Orthorhombic W4RuIr3 from first principles

W4RuIr3 was built from WIr (Pmma) by replacing 25% of the Ir by Ru in an ordered pattern.

The geometry is from r2SCAN (VASP, 450 eV cutoff) under symmetry constraints. Values from the machine-learned potential PET-OMAD-S follow a separate relaxation.

Computing times, on virtual CPUs of a shared AMD EPYC server
Method | k-points | One run
r2SCAN (VASP) | 9×9×9 | not given
PET-OMAD-S | n/a | under 1 s on 1 CPU
PBEsol+DMFT (w2dynamics) | 8×8×8 | 15 min on 8 CPUs
One run is the wall time to compute the 8-atom cell from scratch, at fixed geometry with those k-points, plus any analysis of its bands, orbitals and charges, which differs between methods. DMFT's k-points and times are for primitive cells, which can have fewer atoms, and one run covers its bands and all the iterations of its loop.

The density of states is a broadened average over interpolated bands, and can be 20% or more from the value at the Fermi level itself.

The crystal is orthorhombic (Fmm2). Its primitive cell in extended XYZ format, in Å:
8
Lattice="-4.4682 2.7778 0 4.4682 2.7778 0 0 -2.7778 -4.8064" pbc="T T T"
W -1.117 -0.003 -3.971
W 3.351 0.003 -3.971
W 1.117 2.778 -0.847
W -3.351 2.778 -0.847
Ru -1.117 1.389 -1.512
Ir 3.351 1.389 -1.556
Ir -3.35 1.389 -3.261
Ir 1.116 1.389 -3.261

Method | Formation energy (eV/atom) | Volume per atom (Å³) | Bulk modulus (GPa) | Density of states within 0.4 eV of E_F (states/eV per atom)
r2SCAN | −0.202 | 14.91 | n/a | 0.72
PET-OMAD-S | −0.228 | 14.67 | 325 | n/a

It has no band gap in r2SCAN, and the states at the Fermi level are mainly W d and Ir d. Dynamical mean-field theory (PBEsol+DMFT in w2dynamics; U = 4.7 eV and J = 0.62 eV on Ru d) describes the paramagnet at 600 K. Such results depend on U and J. The paramagnet is a Fermi liquid. It has a mass enhancement of 1.0 and no large unscreened d moment.

At 0 K, PET-OMAD-S finds no imaginary vibration in a supercell of 64 atoms. Its r2SCAN energy of mixing from WIr and WRu in the Pmma structure is −6 meV/atom.